Relaxed structures: InGaN2

Shear strain was applied to InGaN2 between [11-20] and [1-100]. The strain is the decrease of the right angle between them, in hundredths of a radian. Indices refer to the conventional cell of the ordered crystal (R3m). Only the atoms relaxed in the strained cells.

InGaN2 (R3m), +1.2% shear strain between [11-20] and [1-100], relaxed in r2SCAN (VASP):
4
Lattice="1.6966 2.9185 0 1.6617 -2.8984 0 -1.6734 0.9594 -5.5323" pbc="T T T"
Ga 1.686 0.979 -5.515
N 1.687 0.98 -3.591
In 1.665 -0.959 -2.758
N 1.678 -0.96 -0.584

InGaN2 (R3m), +1.2% shear strain between [11-20] and [1-100], relaxed in PBEsol (Quantum ESPRESSO):
4
Lattice="1.6906 2.9082 0 1.6559 -2.8881 0 -1.6675 0.956 -5.5095" pbc="T T T"
Ga 1.68 0.976 -5.495
N 1.681 0.976 -3.573
In 1.659 -0.956 -2.745
N 1.673 -0.956 -0.583

InGaN2 (R3m), +2.4% shear strain between [11-20] and [1-100], relaxed in r2SCAN (VASP):
4
Lattice="1.7141 2.9286 0 1.6443 -2.8883 0 -1.6675 0.9493 -5.5323" pbc="T T T"
Ga 1.693 0.99 -5.514
N 1.696 0.99 -3.591
In 1.651 -0.949 -2.758
N 1.677 -0.95 -0.584

InGaN2 (R3m), +2.4% shear strain between [11-20] and [1-100], relaxed in PBEsol (Quantum ESPRESSO):
4
Lattice="1.708 2.9183 0 1.6385 -2.8781 0 -1.6617 0.946 -5.5095" pbc="T T T"
Ga -0.02 -1.932 -5.495
N 1.689 0.986 -3.573
In 1.644 -0.946 -2.745
N 1.673 -0.946 -0.583

InGaN2 (R3m), +3.6% shear strain between [11-20] and [1-100], relaxed in r2SCAN (VASP):
4
Lattice="1.7315 2.9386 0 1.6268 -2.8782 0 -1.6617 0.9393 -5.5323" pbc="T T T"
Ga 1.7 1 -5.514
N 1.704 1 -3.591
In 1.637 -0.938 -2.758
N 1.676 -0.94 -0.584

InGaN2 (R3m), +3.6% shear strain between [11-20] and [1-100], relaxed in PBEsol (Quantum ESPRESSO):
4
Lattice="1.7254 2.9283 0 1.6211 -2.8681 0 -1.6559 0.9359 -5.5095" pbc="T T T"
Ga -0.031 -1.932 -5.495
N 1.696 0.996 -3.573
In 1.63 -0.935 -2.745
N 1.672 -0.937 -0.584
